Tetragonal Cu3Ga3Sn2 from first principles

This crystal was derived from Cu3In3Sn2 (Cmm2; itself made from In by substitution) by replacing In by Ga.

Method
Our DFT code relaxed the cell in r2SCAN, with our DFT code's soft PAW datasets, plane waves to 500 eV, Gaussian smearing of 0.1 eV. A copy was also relaxed with PBE (our DFT code) and the machine-learned potential PET-OMAD-S.

Computing times, on virtual CPUs of a shared Intel Xeon (Granite Rapids) server
Method | k-points | One run
r2SCAN (our DFT code) | 11×11×2 | 2.7 min on 2 CPUs
PBE (our DFT code) | 11×11×2 | 1.8 min on 1 CPU
r2SCAN+rVV10 (VASP) | 11×11×2 | not given
PET-OMAD-S | n/a | under 1 s on 1 CPU
One run is the wall time to compute the 8-atom cell from scratch, at fixed geometry with those k-points, plus any analysis of its bands, orbitals and charges, which differs between methods.

A machine-learned potential finds that this structure, once disturbed, distorts and gains at least 51 meV per atom. The density of states is a broadened average over interpolated bands, and can be 20% or more from the value at the Fermi level itself.

Properties
Method | Formation energy (eV/atom) | Volume per atom (Å³) | Density of states at E_F (states/eV per atom)
r2SCAN | 0.175 | 17.37 | 0.37
PBE | 0.086 | 18.09 | 0.40
PET-OMAD-S | 0.066 | 17.00 | n/a

It has no band gap in r2SCAN.

Stability
At 0 K, PET-OMAD-S finds it unstable, with imaginary vibration in a supercell of 32 atoms (down to 73i cm⁻¹). In r2SCAN it is unstable against its elements.

Structure
Tetragonal, P4mm (No. 99), with a = 3.067 Å, c = 14.769 Å
Cu 1b (1/2, 1/2, 0.1002), 1b (1/2, 1/2, 0.3792), 1b (1/2, 1/2, 0.9132)
Ga 1a (0, 0, 0.0081), 1a (0, 0, 0.4733), 1b (1/2, 1/2, 0.6020)
Sn 1a (0, 0, 0.2392), 1a (0, 0, 0.7848)